Relaxed structures: Ca2NiTe4O10Cl2

In Ca2NiTe4O10Cl2, one Te atom in 8 (4-fold site) was replaced by Sb or Bi. All runs used one cell of 38 atoms, in which the atoms and the lattice relaxed.

Ca2NiTe4O10Cl2 (P-1), spin-polarized, relaxed in r2SCAN+rVV10:
{"group": "P-1", "cell": {"a": 5.473, "b": 7.144, "c": 8.633, "alpha": 70.23, "beta": 79.13, "gamma": 77.26}, "sites": [["Ca", "2i", 0.1712, 0.1002, 0.6037], ["Cl", "2i", 0.1135, 0.6372, 0.1447], ["Ni", "1a", 0, 0, 0], ["O", "2i", 0.107, 0.0593, 0.1843], ["O", "2i", 0.1683, 0.7988, 0.5376], ["O", "2i", 0.3293, 0.4015, 0.5235], ["O", "2i", 0.3516, 0.0471, 0.8745], ["O", "2i", 0.451, 0.1796, 0.3222], ["Te", "2i", 0.3878, 0.5844, 0.6507], ["Te", "2i", 0.389, 0.1831, 0.1051]]}

Sb substituting for Te (4-fold site) in Ca2NiTe4O10Cl2 (P-1), 1 in 8, spin-polarized, relaxed in HSE06:
38
Lattice="-3.8921 7.1015 -0.0396 0.0488 -4.3565 8.2268 6.9826 7.0823 -0.0574" pbc="T T T"
Ni -3.888 7.081 -0.018
Te 4.125 8.666 0.784
O -0.061 7.165 0.922
Te -1.302 8.638 0.911
Cl 3.317 11.891 0.851
Cl 1.842 4.884 0.995
O 5.188 7.133 0.987
O 2.49 7.897 1.348
O 1.111 0.627 1.575
O 4.741 9.277 2.505
O 3.231 2.046 2.657
Te -0.964 3.939 2.84
Te 4.576 3.972 2.903
Ca 1.148 7.505 3.236
Ca -0.492 0.365 3.264
O 1.745 9.801 3.649
O 0.138 2.727 3.65
O 5.352 5.518 3.823
O -0.16 5.594 3.842
O 3.264 4.204 4.262
O -2.195 4.254 4.277
O 3.008 7.177 4.392
O 1.39 0.007 4.513
Ca 2.049 2.326 4.837
Ca 3.585 9.373 4.895
Te -1.39 5.911 5.282
Sb 4.022 5.889 5.339
O -1.491 0.689 5.501
O -0.138 7.663 5.553
O 2.02 9.111 6.61
O 0.672 2.021 6.731
O -2.085 2.693 7.144
Cl 1.256 4.986 7.106
Te -0.958 1.196 7.236
O 3.216 2.661 7.184
Te 4.419 1.162 7.307
Cl -0.168 -2.085 7.423
Ni 1.595 2.761 8.16

Bi substituting for Te (4-fold site) in Ca2NiTe4O10Cl2 (P-1), 1 in 8, spin-polarized, relaxed in HSE06:
38
Lattice="-3.8928 7.1485 -0.0192 0.0697 -4.3484 8.2294 6.9815 7.1267 -0.0087" pbc="T T T"
Ni 3.085 14.255 -0.015
Cl 3.354 11.932 0.765
O -0.056 7.221 0.925
Te 4.138 8.7 0.871
Cl 1.824 4.918 0.974
Te -1.313 8.685 0.967
O 5.208 7.179 1.081
O 2.497 7.921 1.399
O 1.098 0.6 1.578
O 4.739 9.351 2.578
O 3.217 2.01 2.686
Te -0.957 3.984 2.865
Te 4.608 4.045 2.961
Ca -0.502 0.385 3.299
Ca 1.153 7.594 3.291
O 0.147 2.768 3.659
O 1.767 9.884 3.678
O 5.405 5.547 3.861
O -0.154 5.649 3.859
O 3.277 4.192 4.299
O -2.181 4.3 4.308
O 1.391 0.004 4.54
O 2.976 7.291 4.488
Ca 2.066 2.328 4.83
Ca 3.587 9.454 4.958
Te -1.38 5.954 5.311
Bi 4.004 5.933 5.527
O -1.463 0.733 5.558
O -0.139 7.733 5.602
O 0.698 2.122 6.741
O 2.007 9.245 6.666
Cl 1.344 5.089 7.121
O 3.241 2.709 7.217
O -2.071 2.774 7.153
Te 4.426 1.2 7.325
Te -0.925 1.293 7.273
Cl -0.19 -2.058 7.434
Ni 1.627 2.824 8.186

Bi substituting for Te (4-fold site) in Ca2NiTe4O10Cl2 (P-1), 1 in 8, spin-polarized, relaxed in PBEsol:
38
Lattice="-3.8396 7.0279 0.0292 0.0187 -4.2473 8.0457 7.0284 7.0842 0.0122" pbc="T T T"
Ni 3.187 14.098 0.06
Cl 1.916 4.779 0.744
Cl 3.487 11.778 0.665
Te -1.299 8.549 0.937
Te 4.154 8.595 0.853
O -0.02 7.057 0.968
O 5.285 7.058 1.065
O 2.584 7.709 1.473
O 1.095 0.511 1.568
O 3.215 2.054 2.613
O 4.805 9.248 2.581
Te -0.946 3.939 2.783
Te 4.58 4.059 2.853
Ca -0.508 0.396 3.26
Ca 1.17 7.526 3.284
O 0.199 2.711 3.539
O 1.828 9.767 3.591
O 5.433 5.537 3.802
O -0.086 5.58 3.81
O 3.245 4.212 4.215
O -2.163 4.246 4.264
O 1.367 0.058 4.509
O 2.961 7.261 4.509
Ca 2.087 2.333 4.741
Ca 3.643 9.386 4.876
Te -1.306 5.881 5.298
O -1.507 0.748 5.456
Bi 4.05 5.895 5.499
O -0.068 7.674 5.524
O 0.649 2.246 6.55
O 2.076 9.312 6.565
O -2.1 2.828 7.059
O 3.262 2.81 7.06
Te -0.904 1.322 7.178
Te 4.484 1.287 7.219
Cl 1.329 5.137 7.207
Cl -0.272 -1.942 7.463
Ni 1.625 2.839 8.033

Bi substituting for Te (4-fold site) in Ca2NiTe4O10Cl2 (P-1), 1 in 8, spin-polarized, relaxed in r2SCAN:
38
Lattice="-3.8818 7.1189 0.0057 0.0706 -4.3013 8.1509 7.0126 7.1251 0.0318" pbc="T T T"
Ni 3.126 14.23 0.046
Cl 3.377 11.919 0.833
Te 4.162 8.694 0.918
Cl 1.831 4.896 1.007
O -0.045 7.191 0.974
Te -1.301 8.672 0.988
O 5.254 7.171 1.119
O 2.53 7.884 1.447
O 1.093 0.601 1.565
O 4.771 9.338 2.633
O 3.215 2.029 2.69
Te -0.932 4 2.843
Te 4.637 4.078 2.94
Ca -0.499 0.406 3.281
Ca 1.165 7.588 3.313
O 0.168 2.771 3.641
O 1.801 9.866 3.675
O -0.124 5.643 3.854
O 5.457 5.559 3.868
O 3.295 4.22 4.286
O -2.178 4.309 4.291
O 1.399 0.039 4.517
O 3.001 7.3 4.501
Ca 2.092 2.353 4.813
Ca 3.633 9.46 4.949
Te -1.369 5.943 5.314
O -1.459 0.749 5.505
Bi 4.038 5.935 5.541
O -0.09 7.741 5.568
O 0.702 2.152 6.688
O 2.053 9.281 6.654
O -2.074 2.797 7.098
Cl 1.374 5.105 7.1
Te -0.917 1.307 7.228
O 3.265 2.747 7.157
Cl -0.167 -2.018 7.331
Te 4.462 1.234 7.277
Ni 1.646 2.846 8.143

Bi substituting for Te (4-fold site) in Ca2NiTe4O10Cl2 (P-1), 1 in 8, spin-polarized, relaxed in r2SCAN+rVV10:
38
Lattice="-3.8573 7.0526 0.036 0.0693 -4.2269 8.0431 7.001 7.0766 0.0696" pbc="T T T"
Ni 3.139 14.119 0.112
Te 4.155 8.633 0.942
Cl 3.384 11.808 0.879
Cl 1.824 4.833 1.026
O -0.038 7.121 1.007
Te -1.287 8.608 0.997
O 5.245 7.106 1.146
O 2.535 7.813 1.481
O 1.094 0.593 1.56
O 4.774 9.28 2.649
O 3.212 2.047 2.661
Te -0.918 4 2.808
Te 4.63 4.081 2.904
Ca -0.497 0.424 3.256
Ca 1.168 7.538 3.328
O 0.178 2.765 3.6
O 1.815 9.796 3.658
O -0.104 5.605 3.846
O 5.469 5.53 3.863
O 3.286 4.223 4.248
O -2.173 4.299 4.255
O 1.393 0.067 4.49
O 3.009 7.258 4.501
Ca 2.097 2.36 4.767
Ca 3.644 9.409 4.93
Te -1.355 5.896 5.308
O -1.454 0.762 5.455
Bi 4.048 5.892 5.534
O -0.07 7.695 5.549
O 0.706 2.171 6.62
O 2.064 9.258 6.617
O -2.051 2.823 7.03
O 3.264 2.774 7.088
Cl 1.379 5.114 7.056
Cl -0.156 -1.939 7.243
Te -0.904 1.324 7.173
Te 4.464 1.263 7.221
Ni 1.649 2.86 8.072
